Monoclinic Ag4PdCuSn2 from first principles

The starting structure is that of Ag3Sn (Pmmn), with 1/6 of the Ag replaced by Pd and 1/6 of the Ag replaced by Cu in one ordered arrangement.

Method
The geometry is from PBEsol (420 eV cutoff) under symmetry constraints. Values from the machine-learned potential PET-OMat-S follow a separate relaxation.

Computing times, on virtual CPUs of a shared Intel Xeon (Granite Rapids) server
Method | k-points | One run
PBEsol | 8×9×7 | 4.1 min on 2 CPUs
r2SCAN | 8×9×7 | 2.6 min on 2 CPUs
PET-OMat-S | n/a | under 1 s on 1 CPU
One run is the wall time to compute the 8-atom cell from scratch, at fixed geometry with those k-points, plus any analysis of its bands, orbitals and charges, which differs between methods.

The density of states is a broadened average over interpolated bands, and can be 20% or more from the value at the Fermi level itself. The k-mesh alone can make changes of about 3% in the density of states, so its trend here is hardly resolved.

Properties
Method | Formation energy (eV/atom) | Volume per atom (Å³) | Bulk modulus (GPa) | Density of states at E_F (states/eV per atom)
PBEsol | −0.103 | 16.98 | n/a | 0.30
PET-OMat-S | −0.081 | 18.03 | 87 | n/a

It has no band gap in PBEsol.

Stability
At 0 K, PET-OMat-S finds no imaginary vibration in a supercell of 64 atoms.

Structure
data_Ag4PdCuSn2
_symmetry_space_group_name_H-M 'Pm'
_symmetry_Int_Tables_number 6
_cell_length_a 4.989
_cell_length_b 4.649
_cell_length_c 5.856
_cell_angle_alpha 90
_cell_angle_beta 90.02
_cell_angle_gamma 90
loop_
_atom_site_label
_atom_site_fract_x
_atom_site_fract_y
_atom_site_fract_z
Cu1 0.1634 0 0.2513
Pd1 0.1768 0 0.7474
Ag1 0.3229 0.5 0.0105
Ag2 0.6777 0 0.4919
Ag3 0.8289 0.5 0.7512
Ag4 0.8408 0.5 0.2486
Sn1 0.6728 0 0.9948
Sn2 0.3167 0.5 0.5043